Crystal record: RbKPb2S3 (Cm)

RbKPb2S3 was derived from Na2Pb2S3 (C2/m) by replacing Na by K, then replacing 50% of the K by Rb in an ordered pattern.

Structure relaxed by r2SCAN in our DFT code. Relaxed separately: the hybrid HSE06 (VASP) and PBEsol (our DFT code).

Computing times, on virtual CPUs of a shared AMD EPYC server
Method | k-points | One run
r2SCAN (our DFT code) | 7×7×4 | 86 s on 1 CPU
PBEsol (our DFT code) | 7×7×4 | 50 s on 1 CPU
r2SCAN+SOC (our DFT code) | 7×7×4 | 1.9 min on 2 CPUs
HISS (our DFT code) | 4×4×2 | 82 s on 1 CPU
HSE06 (VASP) | 4×4×2 | not given
One run is the wall time to compute the 7-atom cell from scratch, at fixed geometry with those k-points, plus any analysis of its bands, orbitals and charges, which differs between methods. Semilocal runs correct the energies, forces and stresses of HISS (our DFT code) and HSE06 (VASP) for a coarse k-mesh, and a single run's time leaves them out.

Spin-orbit coupling is left out of the properties listed below, though the crystal holds Pb. The formation energy's elemental references include the S8 molecule. The HSE06 k-mesh is coarse, which can put its gap about 0.05 eV off.

{"space_group": "Cm (No. 8)", "abc_angstrom": [14.237, 4.381, 7.644], "angles": [90, 101.55, 90], "sites": [["Rb", "2a", 0.8748, 0, 0.6204], ["K", "2a", 0.1379, 0, 0.3737], ["S", "2a", 0.9995, 0, 0.0141], ["S", "2a", 0.7465, 0, 0.2159], ["S", "2a", 0.2469, 0, 0.7777], ["Pb", "2a", 0.6255, 0, 0.9089], ["Pb", "2a", 0.3688, 0, 0.0893]]}

Property | Method and value
Band gap (eV) | r2SCAN gives 1.49, HSE06 gives 1.91, PBEsol gives 1.21
Formation energy (eV/atom) | r2SCAN gives −0.932, HSE06 gives −0.794, PBEsol gives −0.767
Volume per atom (Å³) | r2SCAN gives 33.37, HSE06 gives 34.07, PBEsol gives 32.76
Bulk modulus (GPa) | PBEsol gives 16
Harmonic-mean electron mass (m_e) | r2SCAN gives 0.748, PBEsol gives 0.736

In r2SCAN the gap is indirect; the valence edge is mainly S p. Local-orbital LDA in the program CP2K disagrees on the volume per atom, giving 29.18 Å³. r2SCAN+SOC in our DFT code disagrees on the harmonic-mean electron mass, giving 0.518 m_e.

At 0 K, r2SCAN finds it unstable, with imaginary vibration at the zone centre (down to 29i cm⁻¹), though PBEsol finds no imaginary vibration at the zone centre.